Relaxed structures: LaCN2F

In LaCN2F, one La atom in 6 was replaced by Ti or Lu. All runs used one cell of 30 atoms, in which the atoms and the lattice relaxed.

LaCN2F (Cmcm), relaxed in HSE06 (our DFT code):
{"group": "Cmcm", "cell": {"a": 3.867, "b": 8.766, "c": 7.823}, "sites": [["C", "4a", 0, 0, 0], ["F", "4c", 0, 0.4151, 0.75], ["La", "4c", 0, 0.2779, 0.25], ["N", "8f", 0, 0.1309, 0.5521]]}

LaCN2F (Cmcm), relaxed in SG4 (VASP):
{"group": "Cmcm", "cell": {"a": 3.831, "b": 8.691, "c": 7.753}, "sites": [["C", "4a", 0, 0, 0], ["F", "4c", 0, 0.4178, 0.75], ["La", "4c", 0, 0.2759, 0.25], ["N", "8f", 0, 0.1329, 0.5531]]}

Ti substituting for La in LaCN2F (Cmcm), 1 in 6, spin-polarized, relaxed in HSE06 (our DFT code):
{"group": "Amm2", "cell": {"a": 7.677, "b": 11.094, "c": 9.041}, "sites": [["C", "4c", 0.2501, 0, 0.3311], ["C", "8f", 0.2631, 0.1538, 0.8376], ["F", "2a", 0, 0, 0.9246], ["F", "2b", 0.5, 0, 0.7072], ["F", "4d", 0, 0.171, 0.4372], ["F", "4e", 0.5, 0.1466, 0.2198], ["La", "2a", 0, 0, 0.6154], ["La", "4d", 0, 0.1646, 0.1083], ["La", "4e", 0.5, 0.1722, 0.5548], ["N", "4c", 0.2042, 0, 0.2022], ["N", "4c", 0.296, 0, 0.4597], ["N", "8f", 0.2065, 0.1688, 0.7125], ["N", "8f", 0.3183, 0.1418, 0.9629], ["Ti", "2b", 0.5, 0, 0.0742]]}

Ti substituting for La in LaCN2F (Cmcm), 1 in 6, spin-polarized, relaxed in PBEsol (our DFT code):
{"group": "Amm2", "cell": {"a": 7.59, "b": 11.034, "c": 8.903}, "sites": [["C", "4c", 0.2521, 0, 0.3304], ["C", "8f", 0.2639, 0.1529, 0.8377], ["F", "2a", 0, 0, 0.9179], ["F", "2b", 0.5, 0, 0.7097], ["F", "4d", 0, 0.1709, 0.4299], ["F", "4e", 0.5, 0.1506, 0.2309], ["La", "2a", 0, 0, 0.6148], ["La", "4d", 0, 0.1651, 0.1061], ["La", "4e", 0.5, 0.1726, 0.5538], ["N", "4c", 0.2082, 0, 0.1975], ["N", "4c", 0.2957, 0, 0.4627], ["N", "8f", 0.2057, 0.1695, 0.7101], ["N", "8f", 0.3201, 0.1399, 0.9659], ["Ti", "2b", 0.5, 0, 0.0801]]}

Ti substituting for La in LaCN2F (Cmcm), 1 in 6, spin-polarized, relaxed in r2SCAN (our DFT code):
{"group": "Amm2", "cell": {"a": 7.679, "b": 11.146, "c": 8.933}, "sites": [["C", "4c", 0.2506, 0, 0.3308], ["C", "8f", 0.2638, 0.1534, 0.8376], ["F", "2a", 0, 0, 0.9186], ["F", "2b", 0.5, 0, 0.7095], ["F", "4d", 0, 0.171, 0.4294], ["F", "4e", 0.5, 0.1488, 0.2301], ["La", "2a", 0, 0, 0.6159], ["La", "4d", 0, 0.1651, 0.1081], ["La", "4e", 0.5, 0.1722, 0.5527], ["N", "4c", 0.2069, 0, 0.1994], ["N", "4c", 0.2951, 0, 0.4616], ["N", "8f", 0.2062, 0.1693, 0.7111], ["N", "8f", 0.3193, 0.1408, 0.9648], ["Ti", "2b", 0.5, 0, 0.0779]]}

Lu substituting for La in LaCN2F (Cmcm), 1 in 6, relaxed in HSE06 (our DFT code):
{"group": "Amm2", "cell": {"a": 7.738, "b": 11.275, "c": 8.954}, "sites": [["C", "4c", 0.2486, 0, 0.3329], ["C", "8f", 0.2577, 0.1601, 0.8349], ["F", "2a", 0, 0, 0.9215], ["F", "2b", 0.5, 0, 0.7189], ["F", "4d", 0, 0.1696, 0.4317], ["F", "4e", 0.5, 0.154, 0.2355], ["La", "2a", 0, 0, 0.6143], ["La", "4d", 0, 0.1655, 0.1074], ["La", "4e", 0.5, 0.1691, 0.5546], ["Lu", "2b", 0.5, 0, 0.0715], ["N", "4c", 0.2017, 0, 0.2032], ["N", "4c", 0.2967, 0, 0.4623], ["N", "8f", 0.203, 0.1694, 0.7077], ["N", "8f", 0.3121, 0.152, 0.9621]]}

Lu substituting for La in LaCN2F (Cmcm), 1 in 6, relaxed in PBEsol (our DFT code):
{"group": "Amm2", "cell": {"a": 7.675, "b": 11.188, "c": 8.845}, "sites": [["C", "4c", 0.2485, 0, 0.3333], ["C", "8f", 0.2582, 0.1597, 0.8349], ["F", "2a", 0, 0, 0.9156], ["F", "2b", 0.5, 0, 0.7228], ["F", "4d", 0, 0.1696, 0.4262], ["F", "4e", 0.5, 0.1543, 0.2422], ["La", "2a", 0, 0, 0.6135], ["La", "4d", 0, 0.1657, 0.1056], ["La", "4e", 0.5, 0.1692, 0.5548], ["Lu", "2b", 0.5, 0, 0.0739], ["N", "4c", 0.2019, 0, 0.2006], ["N", "4c", 0.2968, 0, 0.4654], ["N", "8f", 0.2025, 0.1701, 0.7051], ["N", "8f", 0.3136, 0.1504, 0.9645]]}

Lu substituting for La in LaCN2F (Cmcm), 1 in 6, relaxed in r2SCAN (our DFT code):
{"group": "Amm2", "cell": {"a": 7.752, "b": 11.304, "c": 8.874}, "sites": [["C", "4c", 0.2486, 0, 0.3332], ["C", "8f", 0.2584, 0.1598, 0.835], ["F", "2a", 0, 0, 0.9163], ["F", "2b", 0.5, 0, 0.7234], ["F", "4d", 0, 0.1696, 0.4257], ["F", "4e", 0.5, 0.1532, 0.2407], ["La", "2a", 0, 0, 0.6146], ["La", "4d", 0, 0.1656, 0.1076], ["La", "4e", 0.5, 0.1691, 0.554], ["Lu", "2b", 0.5, 0, 0.0722], ["N", "4c", 0.2024, 0, 0.2018], ["N", "4c", 0.2966, 0, 0.4642], ["N", "8f", 0.2028, 0.1699, 0.7065], ["N", "8f", 0.3135, 0.1505, 0.9633]]}

Lu substituting for La in LaCN2F (Cmcm), 1 in 6, relaxed in SG4 (VASP):
{"group": "Amm2", "cell": {"a": 7.667, "b": 11.194, "c": 8.841}, "sites": [["C", "4c", 0.2488, 0, 0.3333], ["C", "8f", 0.2578, 0.16, 0.8347], ["F", "2a", 0, 0, 0.9163], ["F", "2b", 0.5, 0, 0.7235], ["F", "4d", 0, 0.1695, 0.4264], ["F", "4e", 0.5, 0.1552, 0.2424], ["La", "2a", 0, 0, 0.6134], ["La", "4d", 0, 0.1656, 0.1058], ["La", "4e", 0.5, 0.1691, 0.5549], ["Lu", "2b", 0.5, 0, 0.0727], ["N", "4c", 0.2017, 0, 0.2008], ["N", "4c", 0.2974, 0, 0.4653], ["N", "8f", 0.202, 0.1699, 0.705], ["N", "8f", 0.3132, 0.1511, 0.9643]]}
